Relaxed structures: FePtNi4

The amount of Li in FePtNi4 was varied, by putting it in place of one Ni atom (next to 9 Ni and 3 Pt) in cells of 24 and 6 atoms. In each cell the atoms and the lattice relaxed.

Li substituting for Ni (next to 9 Ni and 3 Pt) in FePtNi4 (P3m1), 6.25% Li, spin-polarized, relaxed in PBEsol (VASP):
{"group": "P3m1", "cell": {"a": 5.134, "c": 12.19}, "sites": [["Fe", "1c", "2/3", "1/3", 0.2565], ["Fe", "3d", 0.1666, 0.3332, 0.2563], ["Li", "1a", 0, 0, 0.7411], ["Ni", "1a", 0, 0, 0.0962], ["Ni", "1a", 0, 0, 0.4179], ["Ni", "1c", "2/3", "1/3", 0.5791], ["Ni", "3d", 0.0013, 0.5006, 0.7359], ["Ni", "3d", 0.1684, 0.3369, 0.5775], ["Ni", "3d", 0.5006, 0.0011, 0.4167], ["Ni", "3d", 0.501, 0.002, 0.097], ["Pt", "1c", "2/3", "1/3", 0.9124], ["Pt", "3d", 0.1669, 0.3339, 0.9156]]}

Li substituting for Ni (next to 9 Ni and 3 Pt) in FePtNi4 (P3m1), 25% Li, spin-polarized, relaxed in PBEsol (VASP) (doubtful):
6
Lattice="2.5713 0 0 -1.2857 2.2268 0 0 0 12.3457" pbc="T T T"
Ni 1.286 0.742 1.224
Fe 0 0 3.16
Ni 1.286 0.742 5.111
Ni 0 0 7.064
Li 1.286 0.742 9.154
Pt 0 0 11.325
